Relaxed structures: Lu2O3

Films of Lu2O3 with (0001) faces were cut to different thicknesses. Each has the bulk's composition, and bare surfaces. The in-plane lattice was held at the bulk's, and all atoms relaxed.

The (0001) surface of Lu2O3 (P-3m1), 5.7 Å film, relaxed in PBEsol (GPAW):
5
Lattice="3.5597 0 0 -1.7799 3.0828 0 0 0 17.0499" pbc="T T F"
O 2.669 0.514 6.444
Lu -0.89 2.569 7.096
O 0.89 1.542 8.525
Lu 2.669 0.514 9.953
O -0.89 2.569 10.606

The (0001) surface of Lu2O3 (P-3m1), 11.4 Å film, relaxed in PBEsol (GPAW):
10
Lattice="3.5597 0 0 -1.7799 3.0828 0 0 0 22.7679" pbc="T T F"
O 2.669 0.514 6.44
Lu -0.89 2.569 7.092
O 0.889 1.542 8.526
Lu 2.669 0.514 9.946
O -0.89 2.569 10.55
O 2.669 0.514 12.218
Lu -0.89 2.569 12.822
O 0.889 1.542 14.241
Lu 2.669 0.514 15.676
O -0.89 2.569 16.327

The (0001) surface of Lu2O3 (P-3m1), 17.2 Å film, relaxed in PBEsol (GPAW):
15
Lattice="3.5597 0 0 -1.7799 3.0828 0 0 0 28.4858" pbc="T T F"
O 2.67 0.514 6.441
Lu -0.89 2.569 7.092
O 0.89 1.542 8.525
Lu 2.669 0.514 9.944
O -0.89 2.569 10.548
O 2.669 0.514 12.216
Lu -0.89 2.569 12.818
O 0.889 1.542 14.243
Lu 2.669 0.514 15.668
O -0.891 2.569 16.27
O 2.669 0.514 17.938
Lu -0.891 2.57 18.541
O 0.889 1.542 19.96
Lu 2.669 0.514 21.394
O -0.891 2.57 22.045
